Computed properties of Hf2Sn2O (P4/mmm)

Hf2Sn2O was built from Hf2Zr2O (P4/mmm) by replacing Zr by Sn.

We optimised the atoms and lattice with plane-wave r2SCAN in our DFT code, keeping the symmetry. For comparison we relaxed it with PBEsol (our DFT code), the machine-learned potential MACE-MPA-0 and LAK (VASP).

Computing times, on virtual CPUs of a shared AMD EPYC server
Method | k-points | One run
r2SCAN (our DFT code) | 8×8×8 | 42 s on 1 CPU
r2SCAN (VASP) | 8×8×8 | not given
PBEsol (our DFT code) | 8×8×8 | 27 s on 1 CPU
LAK (VASP) | 8×8×8 | not given
HSE06 (our DFT code) | 7×7×7 | 39 s on 4 CPUs
MACE-MPA-0 | n/a | under 1 s on 1 CPU
One run is the wall time to compute the 5-atom cell from scratch, at fixed geometry with those k-points, plus any analysis of its bands, orbitals and charges, which differs between methods.

A machine-learned potential finds that this structure, once disturbed, distorts and gains at least 17 meV per atom. The density of states is a broadened average over interpolated bands, and can be 20% or more from the value at the Fermi level itself.

{"space_group": "P4/mmm (No. 123)", "abc_angstrom": [4.856, 4.856, 4.127], "angles": [90, 90, 90], "sites": [["O", "1b", 0, 0, 0.5], ["Sn", "2e", 0, 0.5, 0.5], ["Hf", "1a", 0, 0, 0], ["Hf", "1c", 0.5, 0.5, 0]]}

Property | r2SCAN | PBEsol | MACE-MPA-0 | LAK
Formation energy (eV/atom) | −0.731 | −0.771 | −0.732 | −0.654
Volume per atom (Å³) | 19.47 | 19.13 | 20.19 | 20.13
Bulk modulus (GPa) | n/a | 114 | 101 | n/a
Density of states at E_F (states/eV per atom) | 0.35 | 0.42 | n/a | 0.35
Shear modulus (GPa) | n/a | 38 | 35 | n/a
Debye temperature from elasticity (K) | n/a | 238 | 228 | n/a
Highest phonon at Γ (cm⁻¹) | 482 | 500 | 440 | n/a

It has no band gap in r2SCAN. It has none in HSE06 either.

At 0 K, r2SCAN finds no imaginary vibration at the zone centre, though the hybrid HSE06 in our DFT code finds almost no stiffness against one strain.